Relaxed structures: CuGaCl2I2

In CuGaCl2I2, one Cl atom in 12 (site 1 of 2) was replaced by Se, Br or Te. All runs used one cell of 36 atoms, in which the atoms and the lattice relaxed.

CuGaCl2I2 (P1), relaxed in HSE06:
36
Lattice="-3.8801 9.2446 -5.2723 3.2451 9.7589 5.3202 5.7084 -0.6022 -10.5377" pbc="T T T"
Cl 4.239 7.196 -11.881
Cl 4.027 13.53 -11.865
Cl 3.854 4.615 -9.246
I 0.853 7.201 -9.218
Cl 3.642 10.95 -9.23
Ga 2.538 5.799 -7.906
Ga 2.326 12.134 -7.89
Cl 1.491 4.33 -6.62
Cl 7.696 10.62 -6.577
Cl 1.279 10.664 -6.604
I 4.198 1.061 -6.549
I 3.986 7.396 -6.533
I 3.774 13.73 -6.517
Cu 2.804 2.847 -5.261
Cu -3.824 9.226 -5.273
Cu 2.593 9.182 -5.246
Cu 2.381 15.516 -5.23
Cl 1.105 1.749 -3.985
Cl 0.894 8.084 -3.969
Cl 0.682 14.418 -3.953
I 4.522 4.291 -3.929
Cl 7.31 8.04 -3.941
I 4.31 10.625 -3.913
I -2.107 10.669 -3.941
Ga -0.211 2.933 -2.646
Ga 5.994 9.223 -2.602
Ga -0.423 9.267 -2.63
Ga -0.634 15.602 -2.614
I 1.237 4.53 -1.272
Cl 4.947 7.754 -1.316
I 1.026 10.864 -1.256
I 0.814 17.199 -1.24
Cu -0.156 6.316 0.015
Cu -0.367 12.65 0.031
I 1.562 7.759 1.347
I 1.35 14.093 1.363

CuGaCl2I2 (P1), relaxed in PBEsol:
36
Lattice="-3.704 8.7859 -5.2521 2.9964 9.2476 5.3267 5.3812 -0.6194 -10.5291" pbc="T T T"
Cl 3.828 6.714 -11.856
Cl 3.592 12.726 -11.831
Cl 3.663 4.231 -9.209
I 0.769 6.928 -9.246
Cl 3.427 10.242 -9.184
Ga 2.359 5.465 -7.888
Ga 2.123 11.476 -7.863
Cl 1.255 4.019 -6.604
Cl 1.019 10.03 -6.579
Cl 7.06 9.951 -6.554
I 4.045 1.023 -6.511
I 3.809 7.034 -6.486
I 3.573 13.046 -6.461
Cu 2.591 2.707 -5.263
Cu -3.686 8.797 -5.263
Cu 2.355 8.719 -5.238
Cu 2.119 14.73 -5.213
Cl 1.09 1.535 -3.957
I 4.237 4.154 -3.969
I -2.04 10.244 -3.969
Cl 0.855 7.546 -3.932
Cl 6.895 7.468 -3.907
I 4.001 10.165 -3.944
Cl 0.619 13.558 -3.907
Ga -0.214 2.769 -2.636
Ga 5.591 8.701 -2.586
Ga -0.45 8.78 -2.611
Ga -0.685 14.791 -2.586
Cl 4.487 7.255 -1.302
I 1.237 4.339 -1.234
I 1.001 10.35 -1.209
I 0.765 16.361 -1.184
Cu -0.218 6.023 0.014
Cu -0.453 12.034 0.039
I 1.429 7.469 1.308
I 1.193 13.48 1.333

Se substituting for Cl (site 1 of 2) in CuGaCl2I2 (P1), 1 in 12, spin-polarized, relaxed in HSE06:
36
Lattice="-3.8419 9.2637 -5.3411 3.1921 9.7125 5.2925 5.6889 -0.5511 -10.6107" pbc="T T T"
Se 3.884 7.094 -12.065
Cl 3.968 13.561 -12.076
Cl 3.657 10.994 -9.336
Cl 3.924 4.607 -9.212
I 0.912 7.211 -9.204
Ga 2.362 12.151 -7.954
Ga 2.603 5.786 -7.91
Cl 7.565 10.668 -6.758
Cl 1.328 10.672 -6.677
Cl 1.525 4.351 -6.608
I 3.83 13.721 -6.569
I 4.258 1.074 -6.531
I 4.029 7.408 -6.535
Cu 2.851 2.871 -5.285
Cu 2.598 9.177 -5.27
Cu 2.422 15.512 -5.31
Cl 0.868 8.078 -4.074
I -2.039 10.738 -4.148
Cl 0.668 14.407 -4.087
Cl 1.121 1.784 -3.997
Cl 7.275 8.082 -4.028
I 4.515 4.315 -3.889
I 4.27 10.638 -3.89
Ga -0.67 15.571 -2.757
Ga -0.244 2.962 -2.714
Ga -0.532 9.195 -2.729
Ga 5.982 9.226 -2.632
Cl 4.969 7.726 -1.351
I 0.73 17.209 -1.389
I 1.209 4.532 -1.28
I 0.935 10.806 -1.338
Cu -0.214 6.484 -0.331
Cu -0.406 12.647 -0.1
Cu 0.015 0.066 -0.041
I 1.495 7.716 1.244
I 1.326 14.106 1.226

Se substituting for Cl (site 1 of 2) in CuGaCl2I2 (P1), 1 in 12, spin-polarized, relaxed in PBEsol:
36
Lattice="-3.6341 8.7717 -5.3293 2.9689 9.1737 5.2776 5.3296 -0.5362 -10.5754" pbc="T T T"
Se 3.422 6.535 -12.066
Cl 3.568 12.802 -11.988
I 0.903 6.938 -9.315
Cl 3.437 10.261 -9.313
Cl 3.78 4.194 -9.147
Ga 2.454 5.458 -7.908
Ga 2.148 11.459 -7.947
Cl 1.051 10.009 -6.67
Cl 6.945 10.007 -6.713
Cl 1.282 4.066 -6.627
I 4.087 1.047 -6.494
I 3.861 7.061 -6.502
I 3.634 12.989 -6.542
Cu 2.609 2.737 -5.294
Cu 2.351 8.712 -5.262
Cu 2.192 14.698 -5.309
I -1.947 10.283 -4.111
Cl 1.062 1.587 -4.012
I 4.208 4.19 -3.951
Cl 0.848 7.536 -4.016
Cl 6.856 7.497 -4.026
I 3.98 10.174 -3.953
Cl 0.677 13.513 -4.029
Ga -0.238 2.813 -2.687
Ga -0.654 14.75 -2.735
Ga -0.587 8.635 -2.647
Ga 5.585 8.691 -2.64
I 0.785 16.356 -1.367
I 1.246 4.332 -1.256
Cl 4.508 7.227 -1.349
I 0.948 10.26 -1.302
Cu -0.33 6.071 -0.218
Cu -0.436 11.997 -0.083
Cu 0.002 0.101 -0.035
I 1.39 7.403 1.183
I 1.172 13.491 1.225

Se substituting for Cl (site 1 of 2) in CuGaCl2I2 (P1), 1 in 12, spin-polarized, relaxed in r2SCAN:
36
Lattice="-3.6915 8.8894 -5.3939 3.0217 9.3016 5.3452 5.4252 -0.5435 -10.7115" pbc="T T T"
Se 3.541 6.728 -12.201
Cl 3.651 12.973 -12.157
I 0.87 6.994 -9.352
Cl 3.5 10.415 -9.402
Cl 3.797 4.295 -9.275
Ga 2.483 5.53 -8.001
Ga 2.213 11.618 -8.043
Cl 1.117 10.184 -6.753
Cl 7.097 10.173 -6.802
Cl 1.344 4.135 -6.697
I 4.139 1.05 -6.6
I 3.905 7.145 -6.614
I 3.684 13.174 -6.644
Cu 2.676 2.757 -5.35
Cu 2.235 14.883 -5.368
Cu 2.414 8.817 -5.326
I -1.972 10.395 -4.173
Cl 0.847 7.66 -4.077
Cl 0.657 13.707 -4.072
Cl 1.09 1.62 -4.021
I 4.308 4.208 -3.988
Cl 6.961 7.613 -4.046
I 4.074 10.274 -3.988
Ga -0.667 14.925 -2.763
Ga -0.241 2.838 -2.728
Ga -0.562 8.784 -2.714
Ga 5.689 8.805 -2.664
Cl 4.611 7.356 -1.364
I 0.958 10.409 -1.362
I 0.749 16.55 -1.391
I 1.233 4.399 -1.309
Cu -0.304 6.21 -0.274
Cu -0.44 12.134 -0.091
Cu -0.004 0.086 -0.022
I 1.428 7.473 1.228
I 1.218 13.614 1.231

Br substituting for Cl (site 1 of 2) in CuGaCl2I2 (P1), 1 in 12, relaxed in HSE06:
36
Lattice="-3.858 9.2809 -5.2995 3.2539 9.7819 5.3041 5.7113 -0.5694 -10.5578" pbc="T T T"
Br 4.08 7.248 -11.919
Cl 4.05 13.622 -11.934
Cl 3.683 11.024 -9.285
Cl 3.873 4.623 -9.226
I 0.866 7.216 -9.197
Ga 2.558 5.817 -7.893
Ga 2.372 12.19 -7.926
Cl 1.516 4.351 -6.602
Cl 1.338 10.708 -6.644
Cl 7.697 10.7 -6.643
I 4.228 1.069 -6.538
I 4.016 7.42 -6.536
I 3.82 13.781 -6.543
Cu 2.831 2.854 -5.258
Cu 2.632 9.222 -5.265
Cu -3.804 9.303 -5.326
Cu 2.422 15.567 -5.264
Cl 1.113 1.763 -3.999
Cl 0.9 8.145 -4.02
Cl 7.354 8.109 -3.977
I -2.068 10.769 -4.049
Cl 0.701 14.484 -4.004
I 4.532 4.309 -3.918
I 4.339 10.665 -3.92
Ga -0.213 2.953 -2.675
Ga -0.429 9.343 -2.702
Ga -0.618 15.664 -2.663
Ga 6.033 9.265 -2.62
I 1.228 4.559 -1.305
Cl 4.996 7.781 -1.342
I 1.035 10.912 -1.31
I 0.825 17.264 -1.287
Cu -0.174 6.311 0.022
Cu -0.352 12.701 -0.026
I 1.553 7.775 1.319
I 1.368 14.138 1.307

Br substituting for Cl (site 1 of 2) in CuGaCl2I2 (P1), 1 in 12, relaxed in PBEsol:
36
Lattice="-3.6711 8.8023 -5.2866 3.0036 9.256 5.3208 5.3806 -0.5856 -10.572" pbc="T T T"
Br 3.667 6.767 -11.915
Cl 3.614 12.789 -11.929
Cu 5.145 5.414 -10.54
Cl 3.472 10.291 -9.26
Cl 3.686 4.225 -9.206
I 0.786 6.933 -9.242
Ga 2.386 5.471 -7.891
Ga 2.178 11.51 -7.915
Cl 1.282 4.027 -6.606
Cl 7.058 10.012 -6.636
Cl 1.082 10.054 -6.636
I 4.078 1.024 -6.51
I 3.845 7.046 -6.506
I 3.627 13.072 -6.501
Cu 2.619 2.708 -5.267
Cu 2.398 8.744 -5.267
Cu 2.165 14.752 -5.254
I -1.998 10.323 -4.073
Cl 1.1 1.543 -3.976
I 4.25 4.171 -3.973
Cl 6.935 7.521 -3.952
Cl 0.862 7.591 -3.991
I 4.035 10.192 -3.965
Cl 0.643 13.594 -3.965
Ga -0.215 2.783 -2.669
Ga -0.45 8.839 -2.685
Ga 5.628 8.728 -2.608
Ga -0.662 14.825 -2.639
I 1.227 4.37 -1.277
Cl 4.528 7.27 -1.334
I 1.02 10.379 -1.266
I 0.784 16.393 -1.23
Cu 0.014 0.048 -0.027
Cu -0.434 12.058 -0.014
I 1.42 7.478 1.278
I 1.212 13.503 1.28

Br substituting for Cl (site 1 of 2) in CuGaCl2I2 (P1), 1 in 12, relaxed in r2SCAN:
36
Lattice="-3.7189 8.8991 -5.3538 3.0437 9.353 5.3799 5.4503 -0.5866 -10.6971" pbc="T T T"
Br 3.742 6.872 -12.067
Cl 3.677 12.959 -12.079
Cu 5.22 5.468 -10.668
Cl 3.504 10.415 -9.351
Cl 3.715 4.293 -9.306
I 0.796 6.981 -9.33
Ga 2.419 5.533 -7.988
Ga 2.211 11.635 -8.014
Cl 1.323 4.104 -6.686
Cl 1.115 10.199 -6.719
Cl 7.17 10.156 -6.72
I 4.114 1.035 -6.618
I 3.879 7.128 -6.619
I 3.657 13.216 -6.613
Cu 2.66 2.73 -5.331
Cu 2.436 8.835 -5.336
Cu 2.196 14.904 -5.324
I -2.018 10.407 -4.11
Cl 1.1 1.574 -4.007
I 4.319 4.188 -4.008
Cl 7.006 7.613 -3.983
Cl 0.857 7.69 -4.034
I 4.1 10.274 -3.998
Cl 0.634 13.753 -3.999
Ga -0.214 2.811 -2.704
Ga -0.452 8.934 -2.726
Ga -0.669 14.98 -2.675
Ga 5.703 8.819 -2.642
Cl 4.605 7.379 -1.352
I 1.227 4.416 -1.327
I 1.015 10.491 -1.32
I 0.771 16.565 -1.276
Cu 0.012 0.042 -0.027
Cu -0.44 12.175 -0.025
I 1.452 7.527 1.306
I 1.237 13.611 1.301

Te substituting for Cl (site 1 of 2) in CuGaCl2I2 (P1), 1 in 12, spin-polarized, relaxed in HSE06:
36
Lattice="-3.8041 9.3297 -5.3951 3.2102 9.7497 5.2591 5.6989 -0.4859 -10.6493" pbc="T T T"
Te 3.724 7.11 -12.212
Cl 4.04 13.758 -12.187
Cl 3.723 11.133 -9.458
Cl 3.984 4.622 -9.178
I 0.98 7.252 -9.239
Ga 2.421 12.243 -8.046
Ga 2.653 5.83 -7.906
Cl 7.595 10.805 -6.878
Cl 1.405 10.732 -6.794
Cl 1.555 4.408 -6.611
I 4.08 7.463 -6.551
I 3.879 13.792 -6.624
I 4.282 1.101 -6.536
Cu 2.485 15.618 -5.391
Cu 2.867 2.897 -5.29
Cu 2.654 9.264 -5.325
I -1.996 10.901 -4.257
Cl 0.877 8.199 -4.18
Cl 0.72 14.55 -4.168
Cl 1.113 1.81 -4.055
Cl 7.321 8.22 -4.137
I 4.525 4.35 -3.9
I 4.295 10.72 -3.916
Ga -0.533 9.316 -2.835
Ga -0.622 15.716 -2.837
Ga -0.224 2.998 -2.747
Ga 6.03 9.303 -2.694
I 0.793 17.342 -1.467
Cl 5.046 7.77 -1.428
I 0.953 10.875 -1.398
I 1.215 4.572 -1.33
Cu -0.269 6.416 -0.219
Cu -0.366 12.752 -0.198
Cu 0.031 0.137 -0.075
I 1.49 7.758 1.216
I 1.362 14.19 1.158

Te substituting for Cl (site 1 of 2) in CuGaCl2I2 (P1), 1 in 12, spin-polarized, relaxed in PBEsol:
36
Lattice="-3.5945 8.8434 -5.375 3.0051 9.2319 5.2437 5.3596 -0.4715 -10.6112" pbc="T T T"
Te 3.311 6.664 -12.147
Cl 3.644 12.995 -12.11
I 0.546 9.899 -11.859
Cu 5.008 5.581 -10.765
Cl 3.543 10.41 -9.417
I 0.92 6.977 -9.277
Cl 3.839 4.238 -9.137
Ga 2.244 11.561 -8.022
Ga 2.515 5.508 -7.896
Cl 1.165 10.083 -6.766
Cl 7.016 10.172 -6.829
Cl 1.349 4.109 -6.622
I 3.716 13.067 -6.571
I 3.938 7.118 -6.521
Cu 2.282 14.809 -5.373
Cu 2.665 2.759 -5.292
Cu 2.447 8.808 -5.315
I -1.897 10.447 -4.242
Cl 1.077 1.622 -4.051
Cl 0.883 7.665 -4.112
Cl 6.931 7.652 -4.134
Cl 0.721 13.659 -4.118
I 4.256 4.227 -3.958
I 4.043 10.267 -3.971
Ga -0.549 8.799 -2.766
Ga -0.611 14.893 -2.817
Ga -0.225 2.852 -2.729
Ga 5.67 8.781 -2.686
Cl 4.617 7.282 -1.413
I 0.993 10.376 -1.379
I 0.833 16.486 -1.436
I 1.241 4.401 -1.323
Cu -0.406 12.113 -0.179
Cu 0.004 0.159 -0.065
I 1.384 7.458 1.142
I 1.213 13.587 1.144

Te substituting for Cl (site 1 of 2) in CuGaCl2I2 (P1), 1 in 12, spin-polarized, relaxed in r2SCAN:
36
Lattice="-3.672 8.9704 -5.4302 3.0574 9.3679 5.3115 5.4601 -0.4908 -10.7307" pbc="T T T"
Te 3.437 6.83 -12.26
Cl 3.728 13.171 -12.239
Cu 5.13 5.69 -10.915
Cl 3.587 10.561 -9.49
I 0.888 7.028 -9.322
Cl 3.856 4.33 -9.242
Ga 2.284 11.725 -8.112
Ga 2.535 5.577 -7.983
Cl 7.174 10.338 -6.882
Cl 1.205 10.264 -6.843
Cl 1.396 4.182 -6.683
I 3.738 13.263 -6.671
I 4.175 1.06 -6.587
I 3.967 7.209 -6.63
Cu 2.496 8.926 -5.381
Cu 2.302 15.009 -5.424
Cu 2.716 2.781 -5.343
I -1.936 10.566 -4.28
Cl 0.875 7.799 -4.167
Cl 7.033 7.761 -4.137
Cl 0.692 13.868 -4.136
Cl 1.1 1.651 -4.048
I 4.356 4.243 -4.001
I 4.132 10.371 -4.011
Ga -0.224 2.88 -2.753
Ga -0.527 8.951 -2.821
Ga -0.634 15.086 -2.823
Ga 5.762 8.897 -2.708
I 1.234 4.467 -1.365
Cl 4.709 7.416 -1.421
I 0.998 10.53 -1.427
I 0.789 16.699 -1.44
Cu -0.414 12.257 -0.173
Cu 0.006 0.142 -0.042
I 1.433 7.533 1.2
I 1.257 13.714 1.166
